Computed properties of Sr2LaNbO6 (P4/mmm)

This crystal was built from Sr2ScNbO6 (Cm; itself made from BaTiO3 by substitution) by replacing Sc by Al, then replacing Al by La.

VASP relaxed the cell in LDA, with PBE PAW potentials (O, Sr_sv, Nb_sv, La), a 520 eV cutoff, Gaussian smearing of 0.1 eV. A copy was also relaxed with the machine-learned potential SevenNet-l3i5.

Computing times, on virtual CPUs of a shared server
Method | k-points | One run
LDA (VASP) | 8×8×4 | 4.1 min on 1 CPU
SevenNet-l3i5 | n/a | under 1 s on 1 CPU
One run is the wall time to compute the 10-atom cell from scratch, at fixed geometry with those k-points, plus any analysis of its bands, orbitals and charges, which differs between methods.

A machine-learned potential finds that this structure, once disturbed, distorts and gains at least 270 meV per atom. The density of states is a broadened average over interpolated bands, and can be 20% or more from the value at the Fermi level itself.

The crystal is tetragonal (P4/mmm). Its primitive cell in JSON:
{"lattice_angstrom": [[-4.253, 0.0, 0.0], [0.0, -4.253, 0.0], [0.0, 0.0, 8.5223]], "species": ["O", "O", "O", "O", "O", "O", "La", "Sr", "Sr", "Nb"], "fractional": [[0.0058, 0.5058, 0.2471], [0.5058, 0.0058, 0.2471], [0.5058, 0.5058, 0.4683], [0.0058, 0.5058, 0.7471], [0.5058, 0.0058, 0.7471], [0.5058, 0.5058, 0.0259], [0.5058, 0.5058, 0.7471], [0.0058, 0.0058, 0.0032], [0.0058, 0.0058, 0.491], [0.5058, 0.5058, 0.2471]]}

Method | Formation energy (eV/atom) | Volume per atom (Å³) | Density of states at E_F (states/eV per atom)
LDA | −3.052 | 15.42 | 0.19
SevenNet-l3i5 | −2.677 | 16.42 | n/a

It has no band gap in LDA.

At 0 K, SevenNet-l3i5 finds it unstable, with imaginary vibration at the zone centre (down to 315i cm⁻¹).